Relaxed structures: Ga2TiO5

A uniaxial stress strained Ga2TiO5 along [010]. Positive strain is tensile. Indices refer to the conventional cell of the ordered crystal (C2/c). The atoms and the rest of the lattice relaxed, so that the only stress is the imposed one.

Ga2TiO5 (C2/c), relaxed in optB88-vdW (SIESTA):
{"group": "C2/c", "cell": {"a": 10.151, "b": 5.029, "c": 7.029, "beta": 109.85}, "sites": [["Ga", "8f", 0.1399, 0.4989, 0.2314], ["O", "4e", 0, 0.1959, 0.25], ["O", "8f", 0.0873, 0.3306, 0.9521], ["O", "8f", 0.1827, 0.1567, 0.6452], ["Ti", "4a", 0, 0, 0]]}

Ga2TiO5 (C2/c), -0.8% uniaxial strain along [010], relaxed in PBE (VASP):
{"group": "C2/c", "cell": {"a": 10.153, "b": 4.99, "c": 7.076, "beta": 110.29}, "sites": [["Ga", "8f", 0.138, 0.5, 0.2302], ["O", "4e", 0, 0.1978, 0.25], ["O", "8f", 0.0862, 0.332, 0.9513], ["O", "8f", 0.1835, 0.1549, 0.6486], ["Ti", "4a", 0, 0, 0]]}

Ga2TiO5 (C2/c), -0.8% uniaxial strain along [010], relaxed in optB88-vdW (SIESTA):
{"group": "C2/c", "cell": {"a": 10.183, "b": 4.991, "c": 7.046, "beta": 109.82}, "sites": [["Ga", "8f", 0.1405, 0.497, 0.234], ["O", "4e", 0, 0.1968, 0.25], ["O", "8f", 0.0881, 0.3298, 0.9532], ["O", "8f", 0.1821, 0.1581, 0.645], ["Ti", "4a", 0, 0, 0]]}

Ga2TiO5 (C2/c), +0.8% uniaxial strain along [010], relaxed in PBE (VASP):
{"group": "C2/c", "cell": {"a": 10.089, "b": 5.07, "c": 7.046, "beta": 110.42}, "sites": [["Ga", "8f", 0.1368, 0.4964, 0.7259], ["O", "4e", 0, 0.196, 0.25], ["O", "8f", 0.0845, 0.3334, 0.9496], ["O", "8f", 0.1845, 0.1526, 0.6494], ["Ti", "4a", 0, 0, 0]]}

Ga2TiO5 (C2/c), +0.8% uniaxial strain along [010], relaxed in optB88-vdW (SIESTA):
{"group": "C2/c", "cell": {"a": 10.118, "b": 5.071, "c": 7.013, "beta": 109.93}, "sites": [["Ga", "8f", 0.1392, 0.499, 0.7288], ["O", "4e", 0, 0.1948, 0.25], ["O", "8f", 0.0863, 0.3314, 0.951], ["O", "8f", 0.1833, 0.1552, 0.6456], ["Ti", "4a", 0, 0, 0]]}

Ga2TiO5 (C2/c), +1.6% uniaxial strain along [010], relaxed in PBE (VASP):
{"group": "C2/c", "cell": {"a": 10.06, "b": 5.11, "c": 7.03, "beta": 110.45}, "sites": [["Ga", "8f", 0.1365, 0.4946, 0.7241], ["O", "4e", 0, 0.1949, 0.25], ["O", "8f", 0.084, 0.334, 0.9489], ["O", "8f", 0.1849, 0.1516, 0.6497], ["Ti", "4a", 0, 0, 0]]}

Ga2TiO5 (C2/c), +1.6% uniaxial strain along [010], relaxed in optB88-vdW (SIESTA):
{"group": "C2/c", "cell": {"a": 10.083, "b": 5.111, "c": 6.997, "beta": 109.94}, "sites": [["Ga", "8f", 0.1387, 0.4971, 0.7265], ["O", "4e", 0, 0.1938, 0.25], ["O", "8f", 0.0856, 0.3321, 0.9501], ["O", "8f", 0.1838, 0.1539, 0.6459], ["Ti", "4a", 0, 0, 0]]}

Ga2TiO5 (C2/c), +1.6% uniaxial strain along [010], other dimensions held, relaxed in PBE (VASP):
{"group": "C2/c", "cell": {"a": 10.12, "b": 5.11, "c": 7.061, "beta": 110.37}, "sites": [["Ga", "8f", 0.1367, 0.4952, 0.7249], ["O", "4e", 0, 0.1954, 0.25], ["O", "8f", 0.0837, 0.3338, 0.9493], ["O", "8f", 0.1845, 0.1513, 0.6502], ["Ti", "4a", 0, 0, 0]]}

Ga2TiO5 (C2/c), +1.6% uniaxial strain along [010], other dimensions held, relaxed in optB88-vdW (SIESTA):
{"group": "C2/c", "cell": {"a": 10.149, "b": 5.111, "c": 7.029, "beta": 109.83}, "sites": [["Ga", "8f", 0.1391, 0.4979, 0.7278], ["O", "4e", 0, 0.1943, 0.25], ["O", "8f", 0.0855, 0.3318, 0.9507], ["O", "8f", 0.1832, 0.1538, 0.6464], ["Ti", "4a", 0, 0, 0]]}
